Relaxed structures: In6P3As2Sb

One point defect at a time was put into In6P3As2Sb: Sb-on-As antisite; As-on-In antisite (site 1 of 3); In interstitial. The perfect cell has 24 atoms. Its lattice was held, and the atoms relaxed.

A neutral Sb-on-As antisite in In6P3As2Sb (P-4m2), 24-atom cell, relaxed in PBEsol (VASP):
24
Lattice="-4.2841 4.2841 0 -4.2841 -4.2841 0 4.2841 0 18.1566" pbc="T T T"
P -4.284 0 0.074
P 0 0 0.074
In -6.426 -0.032 1.482
In -2.142 0.032 1.482
As -2.142 -2.142 2.955
As -2.142 2.142 3.021
In -4.261 -2.142 4.493
In -4.307 2.142 4.493
P -4.284 0 5.903
P 0 0 5.903
In -6.426 -0.027 7.312
In -2.142 0.027 7.312
Sb -2.142 -2.142 9.004
Sb -2.142 2.142 9.078
In -0.037 -2.142 10.769
In 0.037 2.142 10.769
P -4.284 0 12.18
P 0 0 12.18
In 2.142 -0.085 13.593
In -2.142 0.085 13.593
Sb -2.142 -2.142 15.204
As -2.142 2.142 15.208
In 0.082 -2.142 16.822
In -0.082 2.142 16.822

A neutral As-on-In antisite (site 1 of 3) in In6P3As2Sb (P-4m2), 24-atom cell, relaxed in PBEsol (VASP):
24
Lattice="-4.2841 4.2841 0 -4.2841 -4.2841 0 4.2841 0 18.1566" pbc="T T T"
P -4.289 0 0.05
P 0.005 0 0.05
As -6.426 0 1.392
In -2.142 0 1.41
As -2.142 -2.178 2.9
As -2.142 2.178 2.9
In -4.284 -2.142 4.448
In -4.284 2.142 4.448
P -4.274 0 5.88
P -0.01 0 5.88
In -6.426 0 7.313
In -2.142 0 7.329
Sb -2.142 -2.146 9.073
Sb -2.142 2.146 9.073
In 0 -2.142 10.828
In 0 2.142 10.828
P -4.284 0 12.262
P -0.001 0 12.262
In -2.142 0 13.7
In 2.142 0 13.697
As -2.142 -2.145 15.234
As -2.142 2.145 15.234
In 0 -2.142 16.766
In 0 2.142 16.766

A neutral In interstitial in In6P3As2Sb (P-4m2), 24-atom cell, relaxed in PBEsol (VASP):
25
Lattice="-4.2841 4.2841 0 -4.2841 -4.2841 0 4.2841 0 18.1566" pbc="T T T"
P -4.272 -0.027 0.116
P -4.272 4.242 0.115
In -6.414 -0.034 1.507
In -2.13 -0.034 1.507
As -2.113 -2.176 3.007
As -2.147 2.108 3.007
In -4.272 -2.175 4.459
In -4.272 2.108 4.535
P -4.272 -0.073 5.907
P 0.012 0.006 5.906
In -6.415 -0.033 7.301
In -2.129 -0.033 7.301
Sb -1.774 -2.175 9.208
Sb -2.486 2.109 9.208
In -4.272 -0.601 9.816
In 0.012 0.534 9.819
In 0.012 -2.177 11.671
P -4.272 -0.273 12.465
P 0.012 0.203 12.466
In -2.13 -0.035 13.878
In 2.155 -0.035 13.878
As -2.11 -2.177 15.381
As -2.15 2.107 15.381
In 0.012 -2.176 16.897
In 0.012 2.107 16.857
